Relaxed structures: PtAg3

In PtAg3, one Pt atom in 8 was replaced by Cu, Pd or Au. All runs used one cell of 32 atoms, in which the atoms and the lattice relaxed.

PtAg3 (Pm-3m), relaxed in AM05 (VASP):
{"group": "Pm-3m", "cell": {"a": 4.004}, "sites": [["Ag", "3c", 0, 0.5, 0.5], ["Pt", "1a", 0, 0, 0]]}

Cu substituting for Pt in PtAg3 (Pm-3m), 1 in 8, relaxed in r2SCAN (our DFT code):
{"group": "Pm-3m", "cell": {"a": 8.09}, "sites": [["Ag", "12i", 0, 0.248, 0.248], ["Ag", "12j", 0.2497, 0.2497, 0.5], ["Cu", "1a", 0, 0, 0], ["Pt", "1b", 0.5, 0.5, 0.5], ["Pt", "3c", 0, 0.5, 0.5], ["Pt", "3d", 0, 0, 0.5]]}

Cu substituting for Pt in PtAg3 (Pm-3m), 1 in 8, relaxed in PBEsol (our DFT code):
{"group": "Pm-3m", "cell": {"a": 8.004}, "sites": [["Ag", "12i", 0, 0.2481, 0.2481], ["Ag", "12j", 0.2498, 0.2498, 0.5], ["Cu", "1a", 0, 0, 0], ["Pt", "1b", 0.5, 0.5, 0.5], ["Pt", "3c", 0, 0.5, 0.5], ["Pt", "3d", 0, 0, 0.5]]}

Cu substituting for Pt in PtAg3 (Pm-3m), 1 in 8, relaxed in HSE06 (our DFT code):
{"group": "Pm-3m", "cell": {"a": 8.13}, "sites": [["Ag", "12i", 0, 0.2488, 0.2488], ["Ag", "12j", 0.2498, 0.2498, 0.5], ["Cu", "1a", 0, 0, 0], ["Pt", "1b", 0.5, 0.5, 0.5], ["Pt", "3c", 0, 0.5, 0.5], ["Pt", "3d", 0, 0, 0.5]]}

Pd substituting for Pt in PtAg3 (Pm-3m), 1 in 8, relaxed in r2SCAN (our DFT code):
{"group": "Pm-3m", "cell": {"a": 8.102}, "sites": [["Ag", "12i", 0, 0.25, 0.25], ["Ag", "12j", 0.25, 0.25, 0.5], ["Pd", "1a", 0, 0, 0], ["Pt", "1b", 0.5, 0.5, 0.5], ["Pt", "3c", 0, 0.5, 0.5], ["Pt", "3d", 0, 0, 0.5]]}

Pd substituting for Pt in PtAg3 (Pm-3m), 1 in 8, relaxed in PBEsol (our DFT code):
{"group": "Pm-3m", "cell": {"a": 8.017}, "sites": [["Ag", "12i", 0, 0.2499, 0.2499], ["Ag", "12j", 0.2499, 0.2499, 0.5], ["Pd", "1a", 0, 0, 0], ["Pt", "1b", 0.5, 0.5, 0.5], ["Pt", "3c", 0, 0.5, 0.5], ["Pt", "3d", 0, 0, 0.5]]}

Pd substituting for Pt in PtAg3 (Pm-3m), 1 in 8, relaxed in HSE06 (our DFT code):
{"group": "Pm-3m", "cell": {"a": 8.14}, "sites": [["Ag", "12i", 0, 0.2503, 0.2503], ["Ag", "12j", 0.25, 0.25, 0.5], ["Pd", "1a", 0, 0, 0], ["Pt", "1b", 0.5, 0.5, 0.5], ["Pt", "3c", 0, 0.5, 0.5], ["Pt", "3d", 0, 0, 0.5]]}

Au substituting for Pt in PtAg3 (Pm-3m), 1 in 8, relaxed in r2SCAN (our DFT code):
{"group": "Pm-3m", "cell": {"a": 8.115}, "sites": [["Ag", "12i", 0, 0.2516, 0.2516], ["Ag", "12j", 0.2503, 0.2503, 0.5], ["Au", "1a", 0, 0, 0], ["Pt", "1b", 0.5, 0.5, 0.5], ["Pt", "3c", 0, 0.5, 0.5], ["Pt", "3d", 0, 0, 0.5]]}

Au substituting for Pt in PtAg3 (Pm-3m), 1 in 8, relaxed in PBEsol (our DFT code):
{"group": "Pm-3m", "cell": {"a": 8.027}, "sites": [["Ag", "12i", 0, 0.2514, 0.2514], ["Ag", "12j", 0.2503, 0.2503, 0.5], ["Au", "1a", 0, 0, 0], ["Pt", "1b", 0.5, 0.5, 0.5], ["Pt", "3c", 0, 0.5, 0.5], ["Pt", "3d", 0, 0, 0.5]]}

Au substituting for Pt in PtAg3 (Pm-3m), 1 in 8, relaxed in AM05 (VASP):
{"group": "Pm-3m", "cell": {"a": 8.017}, "sites": [["Ag", "12i", 0, 0.2514, 0.2514], ["Ag", "12j", 0.2503, 0.2503, 0.5], ["Au", "1a", 0, 0, 0], ["Pt", "1b", 0.5, 0.5, 0.5], ["Pt", "3c", 0, 0.5, 0.5], ["Pt", "3d", 0, 0, 0.5]]}

Au substituting for Pt in PtAg3 (Pm-3m), 1 in 8, relaxed in HSE06 (our DFT code):
{"group": "Pm-3m", "cell": {"a": 8.151}, "sites": [["Ag", "12i", 0, 0.2517, 0.2517], ["Ag", "12j", 0.2504, 0.2504, 0.5], ["Au", "1a", 0, 0, 0], ["Pt", "1b", 0.5, 0.5, 0.5], ["Pt", "3c", 0, 0.5, 0.5], ["Pt", "3d", 0, 0, 0.5]]}
